Computed properties of SrPb3Ga4O10 (P1)

This crystal was modelled from Ca2Ga2O5 (Ima2) by replacing 75% of the Ca by Pb in an ordered pattern, then replacing Ca by Sr.

Method
PBEsol: plane-wave DFT (our DFT code), gave the structure
G0W0@r2SCAN: many-body GW (VASP), at the PBEsol geometry

Computing times, on virtual CPUs of a shared AMD EPYC server
Method | k-points | One run
PBEsol (our DFT code) | 4×4×3 | 93 s on 1 CPU
MS-B86bl (VASP) | 4×4×3 | not given
CAM-B3LYP (VASP) | 2×2×2 | not given
HSE06 (VASP) | 2×2×2 | not given
G0W0@r2SCAN (VASP) | 2×2×2 | not given
One run is the wall time to compute the 18-atom cell from scratch, at fixed geometry with those k-points, plus any analysis of its bands, orbitals and charges, which differs between methods.

The G0W0@r2SCAN gap is rough, as its basis and k-mesh aren't fully converged. Spin-orbit coupling is left out of the properties listed below, though the crystal holds Pb.

Structure
The crystal is triclinic (P1). Its primitive cell in POSCAR format:
SrPb3Ga4O10
1.0
-0.008 0.0046 5.6155
-0.0037 5.7731 0.0047
-7.4876 2.8937 2.8213
O Pb Sr Ga
10 3 1 4
Direct
0.5763 0.9165 0.4996
0.0905 0.1012 0.4877
0.2531 0.7511 0.9863
0.2436 0.2513 0.0147
0.7375 0.2386 0.0174
0.7563 0.7663 0.9854
0.6234 0.1963 0.7241
0.338 0.7944 0.2802
0.8218 0.4211 0.2794
0.111 0.5815 0.7235
0.1035 0.1323 0.7796
0.8841 0.8601 0.2236
0.6081 0.584 0.7771
0.3924 0.4077 0.22
0.4906 0.9964 0.0019
0.9943 0.5007 0.999
0.2606 0.8238 0.5002
0.7655 0.1767 0.5002

Stability
At 0 K, PBEsol finds no imaginary vibration at the zone centre, though the machine-learned potential SevenNet-0 finds it unstable, with imaginary vibration in a supercell of 72 atoms (down to 30i cm⁻¹).

Properties
Property | Method and value
Band gap (eV) | PBEsol gives 1.33, G0W0@r2SCAN gives 2.87
Formation energy (eV/atom) | PBEsol gives −1.702
Volume per atom (Å³) | PBEsol gives 13.47
Bulk modulus (GPa) | PBEsol gives 121

In PBEsol the gap is nearly direct; the valence edge is mainly O p and Pb s. CAM-B3LYP typically makes a semiconductor's gap 2.5 eV too wide. The hybrid CAM-B3LYP in the program VASP disagrees on the band gap, giving 5.45 eV. The machine-learned potential SevenNet-0 disagrees on the bulk modulus, giving 89 GPa. r2SCAN in our DFT code has no result, as its relaxation didn't settle in 14 steps.